Relaxed structures: BiSbSTeSe

Biaxial strain was applied to BiSbSTeSe in the (100) plane. Positive strain is tensile. Indices refer to the conventional cell of the ordered crystal (Cm). The atoms and the rest of the lattice relaxed, so that the only stress is the imposed one.

BiSbSTeSe (Cm), relaxed in r2SCAN+D4 (our DFT code):
{"group": "Cm", "cell": {"a": 20.187, "b": 4.122, "c": 7.187, "beta": 95.28}, "sites": [["Bi", "2a", 0.0871, 0.5, 0.1789], ["Bi", "2a", 0.4129, 0.5, 0.3018], ["S", "2a", 0.1602, 0.5, 0.8648], ["S", "2a", 0.4995, 0.5, 0.0089], ["Sb", "2a", 0.097, 0, 0.696], ["Sb", "2a", 0.4068, 0, 0.8215], ["Se", "2a", 0.0027, 0.5, 0.4972], ["Se", "2a", 0.3318, 0, 0.1106], ["Te", "2a", 0.1796, 0, 0.386], ["Te", "2a", 0.3226, 0.5, 0.6342]]}

BiSbSTeSe (Cm), relaxed in vdW-DF (SIESTA):
{"group": "Cm", "cell": {"a": 20.989, "b": 4.275, "c": 7.448, "beta": 95.05}, "sites": [["Bi", "2a", 0.0868, 0.5, 0.1778], ["Bi", "2a", 0.4128, 0.5, 0.3025], ["S", "2a", 0.1598, 0.5, 0.8646], ["S", "2a", 0.4997, 0.5, 0.0099], ["Sb", "2a", 0.0963, 0, 0.6963], ["Sb", "2a", 0.4076, 0, 0.8216], ["Se", "2a", 0.0024, 0.5, 0.4958], ["Se", "2a", 0.3329, 0, 0.1138], ["Te", "2a", 0.1773, 0, 0.3829], ["Te", "2a", 0.3245, 0.5, 0.6348]]}

BiSbSTeSe (Cm), -1% biaxial strain in the (100) plane, relaxed in r2SCAN+D3(BJ) (our DFT code):
{"group": "Cm", "cell": {"a": 20.23, "b": 4.075, "c": 7.099, "beta": 95.22}, "sites": [["Bi", "2a", 0.088, 0, 0.697], ["Bi", "2a", 0.4127, 0, 0.8211], ["S", "2a", 0.0009, 0, 0.9954], ["S", "2a", 0.3381, 0, 0.1328], ["Sb", "2a", 0.0932, 0.5, 0.1794], ["Sb", "2a", 0.4025, 0.5, 0.3029], ["Se", "2a", 0.1694, 0.5, 0.8886], ["Se", "2a", 0.4972, 0, 0.4993], ["Te", "2a", 0.1786, 0, 0.3675], ["Te", "2a", 0.3195, 0.5, 0.6161]]}

BiSbSTeSe (Cm), -1% biaxial strain in the (100) plane, relaxed in rVV10 (our DFT code):
{"group": "Cm", "cell": {"a": 20.064, "b": 4.163, "c": 7.239, "beta": 95.5}, "sites": [["Bi", "2a", 0.0915, 0, 0.6986], ["Bi", "2a", 0.41, 0, 0.8206], ["S", "2a", 0.0004, 0, 0.9972], ["S", "2a", 0.3339, 0, 0.1285], ["Sb", "2a", 0.0941, 0.5, 0.1809], ["Sb", "2a", 0.4008, 0.5, 0.2998], ["Se", "2a", 0.1743, 0.5, 0.8912], ["Se", "2a", 0.4973, 0, 0.4982], ["Te", "2a", 0.1824, 0, 0.3696], ["Te", "2a", 0.3152, 0.5, 0.6154]]}

BiSbSTeSe (Cm), -1% biaxial strain in the (100) plane, relaxed in r2SCAN+D4 (our DFT code):
{"group": "Cm", "cell": {"a": 20.385, "b": 4.08, "c": 7.115, "beta": 95.08}, "sites": [["Bi", "2a", 0.0867, 0.5, 0.1786], ["Bi", "2a", 0.4129, 0.5, 0.3033], ["S", "2a", 0.1606, 0.5, 0.8657], ["S", "2a", 0.4992, 0.5, 0.0055], ["Sb", "2a", 0.097, 0, 0.6962], ["Sb", "2a", 0.4069, 0, 0.821], ["Se", "2a", 0.0028, 0.5, 0.5001], ["Se", "2a", 0.3321, 0, 0.1128], ["Te", "2a", 0.1793, 0, 0.3833], ["Te", "2a", 0.3224, 0.5, 0.6333]]}

BiSbSTeSe (Cm), -1% biaxial strain in the (100) plane, relaxed in vdW-DF (SIESTA):
{"group": "Cm", "cell": {"a": 21.224, "b": 4.231, "c": 7.374, "beta": 94.71}, "sites": [["Bi", "2a", 0.0869, 0, 0.6954], ["Bi", "2a", 0.4137, 0, 0.8233], ["S", "2a", 0.0007, 0, 0.9931], ["S", "2a", 0.3401, 0, 0.136], ["Sb", "2a", 0.0921, 0.5, 0.178], ["Sb", "2a", 0.4039, 0.5, 0.3046], ["Se", "2a", 0.1666, 0.5, 0.8825], ["Se", "2a", 0.4974, 0, 0.5016], ["Te", "2a", 0.1753, 0, 0.3646], ["Te", "2a", 0.3234, 0.5, 0.6208]]}

BiSbSTeSe (Cm), +1% biaxial strain in the (100) plane, relaxed in r2SCAN+D3(BJ) (our DFT code):
{"group": "Cm", "cell": {"a": 19.824, "b": 4.157, "c": 7.243, "beta": 95.59}, "sites": [["Bi", "2a", 0.0882, 0, 0.7001], ["Bi", "2a", 0.412, 0, 0.8203], ["S", "2a", 0.0002, 0, 0.9885], ["S", "2a", 0.339, 0, 0.1348], ["Sb", "2a", 0.0935, 0.5, 0.1785], ["Sb", "2a", 0.4026, 0.5, 0.3031], ["Se", "2a", 0.1699, 0.5, 0.893], ["Se", "2a", 0.4975, 0, 0.5053], ["Te", "2a", 0.1783, 0, 0.3656], ["Te", "2a", 0.3188, 0.5, 0.6109]]}

BiSbSTeSe (Cm), +1% biaxial strain in the (100) plane, relaxed in rVV10 (our DFT code):
{"group": "Cm", "cell": {"a": 19.628, "b": 4.247, "c": 7.385, "beta": 95.89}, "sites": [["Bi", "2a", 0.0909, 0.5, 0.1795], ["Bi", "2a", 0.4082, 0.5, 0.2987], ["S", "2a", 0.0002, 0, 0.0075], ["S", "2a", 0.1657, 0.5, 0.871], ["Sb", "2a", 0.0991, 0, 0.7012], ["Sb", "2a", 0.4054, 0, 0.8194], ["Se", "2a", 0.0025, 0.5, 0.4979], ["Se", "2a", 0.325, 0, 0.1054], ["Te", "2a", 0.1854, 0, 0.3889], ["Te", "2a", 0.3176, 0.5, 0.6306]]}

BiSbSTeSe (Cm), +1% biaxial strain in the (100) plane, relaxed in r2SCAN+D4 (our DFT code):
{"group": "Cm", "cell": {"a": 19.98, "b": 4.163, "c": 7.259, "beta": 95.48}, "sites": [["Bi", "2a", 0.0872, 0, 0.6999], ["Bi", "2a", 0.4126, 0, 0.8204], ["S", "2a", 0.0002, 0, 0.987], ["S", "2a", 0.3403, 0, 0.1363], ["Sb", "2a", 0.0935, 0.5, 0.1781], ["Sb", "2a", 0.4029, 0.5, 0.3042], ["Se", "2a", 0.1685, 0.5, 0.8919], ["Se", "2a", 0.4975, 0, 0.5063], ["Te", "2a", 0.1774, 0, 0.3647], ["Te", "2a", 0.3199, 0.5, 0.6112]]}

BiSbSTeSe (Cm), +1% biaxial strain in the (100) plane, relaxed in vdW-DF (SIESTA):
{"group": "Cm", "cell": {"a": 20.786, "b": 4.317, "c": 7.523, "beta": 95.27}, "sites": [["Bi", "2a", 0.0871, 0.5, 0.1783], ["Bi", "2a", 0.4129, 0.5, 0.3007], ["S", "2a", 0.1597, 0.5, 0.8639], ["S", "2a", 0.5, 0.5, 0.0138], ["Sb", "2a", 0.0968, 0, 0.6962], ["Sb", "2a", 0.4067, 0, 0.8218], ["Se", "2a", 0.0023, 0.5, 0.4927], ["Se", "2a", 0.3325, 0, 0.1119], ["Te", "2a", 0.1777, 0, 0.3855], ["Te", "2a", 0.3242, 0.5, 0.6352]]}

BiSbSTeSe (Cm), +2% biaxial strain in the (100) plane, relaxed in r2SCAN+D3(BJ) (our DFT code):
{"group": "Cm", "cell": {"a": 19.616, "b": 4.198, "c": 7.314, "beta": 95.78}, "sites": [["Bi", "2a", 0.0882, 0, 0.7019], ["Bi", "2a", 0.4116, 0, 0.8196], ["S", "2a", 0.3397, 0, 0.1364], ["S", "2a", 0.4997, 0.5, 0.9837], ["Sb", "2a", 0.0939, 0.5, 0.178], ["Sb", "2a", 0.4025, 0.5, 0.3036], ["Se", "2a", 0.1702, 0.5, 0.8955], ["Se", "2a", 0.4978, 0, 0.5093], ["Te", "2a", 0.1782, 0, 0.3641], ["Te", "2a", 0.3183, 0.5, 0.6078]]}

BiSbSTeSe (Cm), +2% biaxial strain in the (100) plane, relaxed in rVV10 (our DFT code):
{"group": "Cm", "cell": {"a": 19.411, "b": 4.289, "c": 7.459, "beta": 96.08}, "sites": [["Bi", "2a", 0.0918, 0, 0.7028], ["Bi", "2a", 0.4087, 0, 0.8203], ["S", "2a", 0.3346, 0, 0.1301], ["S", "2a", 0.4995, 0.5, 0.9889], ["Sb", "2a", 0.0951, 0.5, 0.18], ["Sb", "2a", 0.4008, 0.5, 0.2989], ["Se", "2a", 0.1755, 0.5, 0.8965], ["Se", "2a", 0.4976, 0, 0.505], ["Te", "2a", 0.1823, 0, 0.3687], ["Te", "2a", 0.3141, 0.5, 0.6087]]}

BiSbSTeSe (Cm), +2% biaxial strain in the (100) plane, relaxed in r2SCAN+D4 (our DFT code):
{"group": "Cm", "cell": {"a": 19.772, "b": 4.204, "c": 7.331, "beta": 95.67}, "sites": [["Bi", "2a", 0.0878, 0.5, 0.1805], ["Bi", "2a", 0.4127, 0.5, 0.2981], ["S", "2a", 0.0003, 0, 0.0179], ["S", "2a", 0.159, 0.5, 0.862], ["Sb", "2a", 0.0972, 0, 0.6953], ["Sb", "2a", 0.4061, 0, 0.8224], ["Se", "2a", 0.0022, 0.5, 0.4895], ["Se", "2a", 0.3311, 0, 0.1055], ["Te", "2a", 0.1807, 0, 0.392], ["Te", "2a", 0.3227, 0.5, 0.6369]]}

BiSbSTeSe (Cm), +2% biaxial strain in the (100) plane, relaxed in vdW-DF (SIESTA):
{"group": "Cm", "cell": {"a": 20.549, "b": 4.359, "c": 7.597, "beta": 95.53}, "sites": [["Bi", "2a", 0.0874, 0, 0.7012], ["Bi", "2a", 0.4124, 0, 0.8205], ["S", "2a", 0.3404, 0, 0.1369], ["S", "2a", 0.4997, 0.5, 0.982], ["Sb", "2a", 0.0938, 0.5, 0.1782], ["Sb", "2a", 0.4027, 0.5, 0.3036], ["Se", "2a", 0.1682, 0.5, 0.8912], ["Se", "2a", 0.4979, 0, 0.5111], ["Te", "2a", 0.1761, 0, 0.3642], ["Te", "2a", 0.3214, 0.5, 0.6111]]}

BiSbSTeSe (Cm), +2% biaxial strain in the (100) plane, other dimensions held, relaxed in r2SCAN+D3(BJ) (our DFT code):
{"group": "Cm", "cell": {"a": 20.029, "b": 4.198, "c": 7.314, "beta": 95.53}, "sites": [["Bi", "2a", 0.0862, 0, 0.701], ["Bi", "2a", 0.413, 0, 0.8201], ["S", "2a", 0.3421, 0, 0.1389], ["S", "2a", 0.4998, 0.5, 0.9827], ["Sb", "2a", 0.0935, 0.5, 0.1773], ["Sb", "2a", 0.4034, 0.5, 0.3055], ["Se", "2a", 0.1672, 0.5, 0.8925], ["Se", "2a", 0.4976, 0, 0.5097], ["Te", "2a", 0.1761, 0, 0.3627], ["Te", "2a", 0.3209, 0.5, 0.6095]]}

BiSbSTeSe (Cm), +2% biaxial strain in the (100) plane, other dimensions held, relaxed in rVV10 (our DFT code):
{"group": "Cm", "cell": {"a": 19.847, "b": 4.289, "c": 7.459, "beta": 95.8}, "sites": [["Bi", "2a", 0.0896, 0, 0.7017], ["Bi", "2a", 0.4101, 0, 0.8208], ["S", "2a", 0.3373, 0, 0.1326], ["S", "2a", 0.4996, 0.5, 0.9875], ["Sb", "2a", 0.0951, 0.5, 0.1798], ["Sb", "2a", 0.4015, 0.5, 0.3012], ["Se", "2a", 0.1723, 0.5, 0.8931], ["Se", "2a", 0.4975, 0, 0.5054], ["Te", "2a", 0.1806, 0, 0.3676], ["Te", "2a", 0.3164, 0.5, 0.6103]]}

BiSbSTeSe (Cm), +2% biaxial strain in the (100) plane, other dimensions held, relaxed in r2SCAN+D4 (our DFT code):
{"group": "Cm", "cell": {"a": 20.191, "b": 4.204, "c": 7.331, "beta": 95.39}, "sites": [["Bi", "2a", 0.0864, 0.5, 0.1798], ["Bi", "2a", 0.4148, 0.5, 0.2991], ["S", "2a", 0.0002, 0, 0.0188], ["S", "2a", 0.1565, 0.5, 0.8594], ["Sb", "2a", 0.0961, 0, 0.6933], ["Sb", "2a", 0.4066, 0, 0.8231], ["Se", "2a", 0.0024, 0.5, 0.4892], ["Se", "2a", 0.3343, 0, 0.1086], ["Te", "2a", 0.1779, 0, 0.3901], ["Te", "2a", 0.325, 0.5, 0.6385]]}

BiSbSTeSe (Cm), +2% biaxial strain in the (100) plane, other dimensions held, relaxed in vdW-DF (SIESTA):
{"group": "Cm", "cell": {"a": 21.004, "b": 4.359, "c": 7.597, "beta": 95.18}, "sites": [["Bi", "2a", 0.0853, 0, 0.6999], ["Bi", "2a", 0.414, 0, 0.8214], ["S", "2a", 0.3432, 0, 0.1399], ["S", "2a", 0.4998, 0.5, 0.9811], ["Sb", "2a", 0.0932, 0.5, 0.177], ["Sb", "2a", 0.4038, 0.5, 0.3058], ["Se", "2a", 0.165, 0.5, 0.8877], ["Se", "2a", 0.4978, 0, 0.5114], ["Te", "2a", 0.1736, 0, 0.3619], ["Te", "2a", 0.3243, 0.5, 0.6139]]}
